Relaxed structures: RhCd2

One point defect at a time was put into strained RhCd2: Cd-on-Rh antisite; Rh-on-Cd antisite. The perfect cell has 24 atoms. Its lattice was held, and the atoms relaxed.

A neutral Cd-on-Rh antisite in RhCd2 (P4/mmm), under -0.8% of biaxial strain in the (001) plane, 24-atom cell, relaxed in PBEsol (VASP):
{"group": "I4/mmm", "cell": {"a": 8.961, "c": 12.082}, "sites": [["Cd", "2b", 0, 0, 0.5], ["Cd", "16n", 0, 0.2494, 0.1243], ["Cd", "16n", 0, 0.2558, 0.3709], ["Rh", "2a", 0, 0, 0], ["Rh", "4c", 0, 0.5, 0], ["Rh", "4d", 0, 0.5, 0.25], ["Rh", "4e", 0, 0, 0.2526]]}

A neutral Rh-on-Cd antisite in RhCd2 (P4/mmm), under -0.8% of biaxial strain in the (001) plane, 24-atom cell, relaxed in PBEsol (VASP):
{"group": "Imm2", "cell": {"a": 8.961, "b": 12.082, "c": 8.961}, "sites": [["Cd", "2a", 0, 0, 0.2534], ["Cd", "2b", 0, 0.5, 0.2526], ["Cd", "2b", 0, 0.5, 0.7513], ["Cd", "4c", 0.2132, 0, 0.0018], ["Cd", "4c", 0.2158, 0, 0.5024], ["Cd", "4d", 0, 0.244, 0.7523], ["Cd", "4d", 0, 0.2529, 0.252], ["Cd", "8e", 0.2498, 0.25, 0.5021], ["Rh", "2a", 0, 0, 0.7525], ["Rh", "8e", 0.2465, 0.1203, 0.752], ["Rh", "8e", 0.2489, 0.3749, 0.7521]]}
